Relaxed structures: TiCoPtAl

In TiCoPtAl, one Pt atom in 8 was replaced by Ni, Pd or Au. All runs used one cell of 32 atoms, in which the atoms and the lattice relaxed.

TiCoPtAl (R3m), spin-polarized, relaxed in PBEsol:
{"group": "R3m", "cell": {"a": 4.256, "c": 10.412}, "sites": [["Al", "3a", 0, 0, 0.4999], ["Co", "3a", 0, 0, 0.2509], ["Pt", "3a", 0, 0, 0.7493], ["Ti", "3a", 0, 0, 0.9999]]}

TiCoPtAl (R3m), spin-polarized, relaxed in HSE12s:
{"group": "R3m", "cell": {"a": 4.298, "c": 10.52}, "sites": [["Al", "3a", 0, 0, 0.4999], ["Co", "3a", 0, 0, 0.2506], ["Pt", "3a", 0, 0, 0.7497], ["Ti", "3a", 0, 0, 0.9998]]}

Ni substituting for Pt in TiCoPtAl (R3m), 1 in 8, spin-polarized, relaxed in PBEsol:
{"group": "R3m", "cell": {"a": 8.474, "c": 20.741}, "sites": [["Al", "3a", 0, 0, 0.2528], ["Al", "3a", 0, 0, 0.7493], ["Al", "9b", 0.0018, 0.5009, 0.2502], ["Al", "9b", 0.1706, 0.3411, 0.0824], ["Co", "3a", 0, 0, 0.1245], ["Co", "3a", 0, 0, 0.626], ["Co", "9b", 0.001, 0.5005, 0.6252], ["Co", "9b", 0.1668, 0.3335, 0.459], ["Ni", "3a", 0, 0, 0.3747], ["Pt", "3a", 0, 0, 0.8745], ["Pt", "9b", 0, 0.5, 0.8748], ["Pt", "9b", 0.1668, 0.3336, 0.7079], ["Ti", "3a", 0, 0, 0.4968], ["Ti", "3a", 0, 0, 0.9999], ["Ti", "9b", 0.0093, 0.5047, 0.0012], ["Ti", "9b", 0.167, 0.3341, 0.8331]]}

Ni substituting for Pt in TiCoPtAl (R3m), 1 in 8, spin-polarized, relaxed in r2SCAN:
{"group": "R3m", "cell": {"a": 8.544, "c": 20.912}, "sites": [["Al", "3a", 0, 0, 0.2525], ["Al", "3a", 0, 0, 0.7495], ["Al", "9b", 0.0013, 0.5006, 0.2501], ["Al", "9b", 0.1701, 0.3402, 0.0825], ["Co", "3a", 0, 0, 0.1248], ["Co", "3a", 0, 0, 0.6257], ["Co", "9b", 0.0004, 0.5002, 0.1252], ["Co", "9b", 0.1667, 0.3333, 0.9587], ["Ni", "3a", 0, 0, 0.375], ["Pt", "3a", 0, 0, 0.8747], ["Pt", "9b", 0, 0.5, 0.8748], ["Pt", "9b", 0.1668, 0.3336, 0.7081], ["Ti", "3a", 0, 0, 0.4974], ["Ti", "3a", 0, 0, 0.9998], ["Ti", "9b", 0.0078, 0.5039, 0.0009], ["Ti", "9b", 0.1668, 0.3337, 0.8332]]}

Ni substituting for Pt in TiCoPtAl (R3m), 1 in 8, spin-polarized, relaxed in HSE06:
{"group": "R3m", "cell": {"a": 8.557, "c": 20.935}, "sites": [["Al", "3a", 0, 0, 0.2523], ["Al", "3a", 0, 0, 0.7495], ["Al", "9b", 0.0012, 0.5006, 0.2501], ["Al", "9b", 0.1698, 0.3397, 0.0825], ["Co", "3a", 0, 0, 0.1249], ["Co", "3a", 0, 0, 0.6257], ["Co", "9b", 0.0002, 0.5001, 0.1255], ["Co", "9b", 0.0002, 0.5001, 0.6255], ["Ni", "3a", 0, 0, 0.3749], ["Pt", "3a", 0, 0, 0.8747], ["Pt", "9b", 0.1667, 0.3335, 0.2081], ["Pt", "9b", 0.1668, 0.3335, 0.7081], ["Ti", "3a", 0, 0, 0.4977], ["Ti", "3a", 0, 0, 0.9998], ["Ti", "9b", 0.007, 0.5035, 0.0007], ["Ti", "9b", 0.1668, 0.3337, 0.8331]]}

Pd substituting for Pt in TiCoPtAl (R3m), 1 in 8, spin-polarized, relaxed in PBEsol:
{"group": "R3m", "cell": {"a": 8.509, "c": 20.817}, "sites": [["Al", "3a", 0, 0, 0.2505], ["Al", "3a", 0, 0, 0.75], ["Al", "9b", 0.1667, 0.3335, 0.5832], ["Al", "9b", 0.1675, 0.335, 0.0831], ["Co", "3a", 0, 0, 0.125], ["Co", "3a", 0, 0, 0.626], ["Co", "9b", 0.0012, 0.5006, 0.6253], ["Co", "9b", 0.1669, 0.3339, 0.4591], ["Pd", "3a", 0, 0, 0.3748], ["Pt", "3a", 0, 0, 0.8745], ["Pt", "9b", 0.0001, 0.5, 0.3745], ["Pt", "9b", 0.1668, 0.3335, 0.2081], ["Ti", "3a", 0, 0, 0.4999], ["Ti", "3a", 0, 0, 0.9998], ["Ti", "9b", 0.0007, 0.5003, 0], ["Ti", "9b", 0.1668, 0.3335, 0.8332]]}

Pd substituting for Pt in TiCoPtAl (R3m), 1 in 8, spin-polarized, relaxed in r2SCAN:
{"group": "R3m", "cell": {"a": 8.578, "c": 20.991}, "sites": [["Al", "3a", 0, 0, 0.2504], ["Al", "3a", 0, 0, 0.7501], ["Al", "9b", 0.1668, 0.3336, 0.5832], ["Al", "9b", 0.1672, 0.3345, 0.0832], ["Co", "3a", 0, 0, 0.1251], ["Co", "3a", 0, 0, 0.6255], ["Co", "9b", 0.0001, 0.5001, 0.1253], ["Co", "9b", 0.0002, 0.5001, 0.6254], ["Pd", "3a", 0, 0, 0.3749], ["Pt", "3a", 0, 0, 0.8747], ["Pt", "9b", 0.0002, 0.5001, 0.3747], ["Pt", "9b", 0.1668, 0.3336, 0.2082], ["Ti", "3a", 0, 0, 0.5], ["Ti", "3a", 0, 0, 0.9999], ["Ti", "9b", 0.0001, 0.5001, 0], ["Ti", "9b", 0.1667, 0.3334, 0.8333]]}

Pd substituting for Pt in TiCoPtAl (R3m), 1 in 8, spin-polarized, relaxed in HSE06:
{"group": "R3m", "cell": {"a": 8.588, "c": 21.01}, "sites": [["Al", "3a", 0, 0, 0.2503], ["Al", "3a", 0, 0, 0.75], ["Al", "9b", 0.1668, 0.3336, 0.5833], ["Al", "9b", 0.1672, 0.3344, 0.0832], ["Co", "3a", 0, 0, 0.1252], ["Co", "3a", 0, 0, 0.6256], ["Co", "9b", 0.0001, 0.5, 0.6255], ["Co", "9b", 0.0002, 0.5001, 0.1254], ["Pd", "3a", 0, 0, 0.3748], ["Pt", "3a", 0, 0, 0.8747], ["Pt", "9b", 0.0002, 0.5001, 0.3746], ["Pt", "9b", 0.1668, 0.3337, 0.2082], ["Ti", "3a", 0, 0, 0.5001], ["Ti", "3a", 0, 0, 0.9999], ["Ti", "9b", 0.1667, 0.3335, 0.8332], ["Ti", "9b", 0.1668, 0.3337, 0.3332]]}

Pd substituting for Pt in TiCoPtAl (R3m), 1 in 8, spin-polarized, relaxed in HSE12s:
{"group": "R3m", "cell": {"a": 8.598, "c": 21.033}, "sites": [["Al", "3a", 0, 0, 0.2503], ["Al", "3a", 0, 0, 0.75], ["Al", "9b", 0.1668, 0.3336, 0.5832], ["Al", "9b", 0.1671, 0.3343, 0.0832], ["Co", "3a", 0, 0, 0.1252], ["Co", "3a", 0, 0, 0.6256], ["Co", "9b", 0.0004, 0.5002, 0.1254], ["Co", "9b", 0.1667, 0.3334, 0.9588], ["Pd", "3a", 0, 0, 0.3748], ["Pt", "3a", 0, 0, 0.8747], ["Pt", "9b", 0.0003, 0.5002, 0.3746], ["Pt", "9b", 0.1669, 0.3338, 0.2082], ["Ti", "3a", 0, 0, 0.5001], ["Ti", "3a", 0, 0, 0.9999], ["Ti", "9b", 0.1667, 0.3334, 0.8332], ["Ti", "9b", 0.1669, 0.3338, 0.3331]]}

Au substituting for Pt in TiCoPtAl (R3m), 1 in 8, spin-polarized, relaxed in PBEsol:
{"group": "R3m", "cell": {"a": 8.529, "c": 20.872}, "sites": [["Al", "3a", 0, 0, 0.249], ["Al", "3a", 0, 0, 0.7503], ["Al", "9b", 0.0025, 0.5012, 0.7503], ["Al", "9b", 0.1671, 0.3342, 0.5832], ["Au", "3a", 0, 0, 0.3753], ["Co", "3a", 0, 0, 0.1241], ["Co", "3a", 0, 0, 0.6263], ["Co", "9b", 0.0024, 0.5012, 0.6245], ["Co", "9b", 0.1676, 0.3353, 0.4593], ["Pt", "3a", 0, 0, 0.8745], ["Pt", "9b", 0.0001, 0.5, 0.8749], ["Pt", "9b", 0.1668, 0.3335, 0.7079], ["Ti", "3a", 0, 0, 0.502], ["Ti", "3a", 0, 0, 0.9996], ["Ti", "9b", 0.1667, 0.3333, 0.8333], ["Ti", "9b", 0.1686, 0.3371, 0.3329]]}
